Relaxed structures: Ca4MgS5

One point defect at a time was put into Ca4MgS5: Ca vacancy (site 2 of 2); Ca interstitial. The perfect cell has 30 atoms. Its lattice was held, and the atoms relaxed.

A neutral Ca vacancy (site 2 of 2) in Ca4MgS5 (Immm), 30-atom cell, spin-polarized, relaxed in r2SCAN (VASP):
29
Lattice="3.9529 5.6429 0 7.9057 -5.6429 0 -1.9764 -2.8214 -9.905" pbc="T T T"
S 5.932 -5.679 -9.9
S 1.974 -5.606 -9.9
S 0 -2.821 -8.112
S 3.966 -2.818 -8.089
S 7.893 -2.825 -8.089
Ca 3.953 -5.643 -7.989
Ca 0.012 0.008 -7.947
Ca 3.941 -0.008 -7.947
Ca 1.967 -2.828 -6.014
Ca 1.986 2.828 -6.014
S 5.931 -5.641 -5.929
Ca 5.929 -2.821 -5.942
S 1.976 0 -5.92
S 5.928 -0.001 -5.929
S 3.895 -2.832 -4.033
S 7.964 -2.811 -4.033
S 3.953 2.821 -3.977
Ca 7.864 -5.592 -3.854
Ca 3.994 -0.051 -3.854
Ca 7.906 0 -3.83
Ca 9.842 -2.834 -1.967
Ca 5.97 2.834 -1.967
S 1.976 0 -1.809
S 5.934 0.044 -1.768
S 9.878 -0.044 -1.768
Mg 7.848 -5.547 -0.039
Mg 4.01 -0.096 -0.039
Mg 7.906 0 -0.05
S 3.953 2.821 -0.013

A neutral Ca vacancy (site 2 of 2) in Ca4MgS5 (Immm), 30-atom cell, spin-polarized, relaxed in PBEsol (VASP) (doubtful):
29
Lattice="3.9166 5.5824 0 7.8332 -5.5824 0 -1.9583 -2.7912 -9.8021" pbc="T T T"
S 5.897 -5.594 -9.789
S 5.852 0.012 -9.789
S 0 -2.791 -8.022
S 3.922 -2.791 -7.995
S 7.828 -2.791 -7.995
Ca 3.917 -5.582 -7.923
Ca 0.006 0.01 -7.868
Ca 3.91 -0.01 -7.868
S 5.874 -5.582 -5.865
Ca 1.949 -2.798 -5.95
Ca 5.875 -2.791 -5.881
S 1.958 0 -5.856
S 5.875 -0.001 -5.865
Ca 1.968 2.798 -5.95
S 3.857 -2.802 -3.996
S 7.893 -2.78 -3.996
S 3.917 2.791 -3.932
Ca 7.794 -5.531 -3.82
Ca 3.956 -0.052 -3.82
Ca 7.833 0 -3.795
Ca 9.746 -2.796 -1.943
Ca 5.92 2.796 -1.943
S 1.958 0 -1.795
S 5.872 0.03 -1.762
S 9.794 -0.03 -1.762
Mg 7.785 -5.464 -0.031
Mg 3.964 -0.119 -0.031
Mg 7.833 0 -0.042
S 3.917 2.791 -0.018

A neutral Ca interstitial in Ca4MgS5 (Immm), 30-atom cell, relaxed in r2SCAN (VASP):
31
Lattice="3.9529 5.6429 0 7.9057 -5.6429 0 -1.9764 -2.8214 -9.905" pbc="T T T"
S -0.01 -2.891 -8.087
S 7.862 -2.865 -8.002
S 3.727 -2.821 -7.974
Ca 7.844 -5.709 -7.916
Ca 3.912 -0.062 -7.889
Ca 3.852 -5.503 -7.631
Ca 5.844 -2.827 -5.961
Ca 9.854 -2.832 -5.967
S 1.888 -0.004 -5.962
S 5.902 -5.646 -5.895
Ca 1.839 -2.828 -5.932
S 5.807 -0.022 -5.875
S 3.83 -2.843 -4.03
S 7.879 -2.825 -4.01
Ca 3.815 -0.006 -3.973
Ca 7.877 -5.654 -3.938
Ca 7.821 -0.006 -3.944
S 3.865 2.818 -3.943
Ca 5.829 -2.681 -2.274
Ca 9.82 -2.887 -1.989
Ca 5.889 2.759 -2.016
S 5.704 0 -1.931
S 9.838 -0.044 -1.903
S 1.967 -0.07 -1.818
S 7.816 -2.93 0
Ca 7.538 -0.212 0
Mg 3.9 0.024 0
Mg 9.945 1.286 0
S 3.911 2.727 0
S 7.967 2.73 0
Mg 4.347 5.144 0

A neutral Ca interstitial in Ca4MgS5 (Immm), 30-atom cell, relaxed in PBEsol (VASP):
31
Lattice="3.9166 5.5824 0 7.8332 -5.5824 0 -1.9583 -2.7912 -9.8021" pbc="T T T"
S -0.01 -2.859 -7.989
S 3.701 -2.789 -7.878
S 7.79 -2.844 -7.904
Ca 7.775 -5.652 -7.832
Ca 3.873 -0.058 -7.808
Ca 3.821 -5.443 -7.543
Ca 1.822 -2.797 -5.868
Ca 5.792 -2.796 -5.899
Ca 9.769 -2.802 -5.904
S 1.873 -0.004 -5.9
S 5.853 -5.586 -5.828
S 5.753 -0.02 -5.812
S 3.794 -2.811 -3.99
S 7.811 -2.794 -3.974
Ca 7.811 -5.593 -3.898
Ca 3.78 -0.006 -3.934
Ca 7.75 -0.005 -3.903
S 3.831 2.787 -3.902
Ca 5.78 -2.652 -2.259
Ca 9.734 -2.861 -1.971
Ca 5.831 2.734 -1.994
S 9.748 -0.053 -1.898
S 5.66 0.002 -1.924
S 1.948 -0.067 -1.813
S 7.76 -2.891 0
Ca 7.464 -0.207 0
Mg 3.862 -0.009 0
Mg 9.844 1.281 0
S 3.873 2.678 0
S 7.879 2.726 0
Mg 4.275 5.102 0
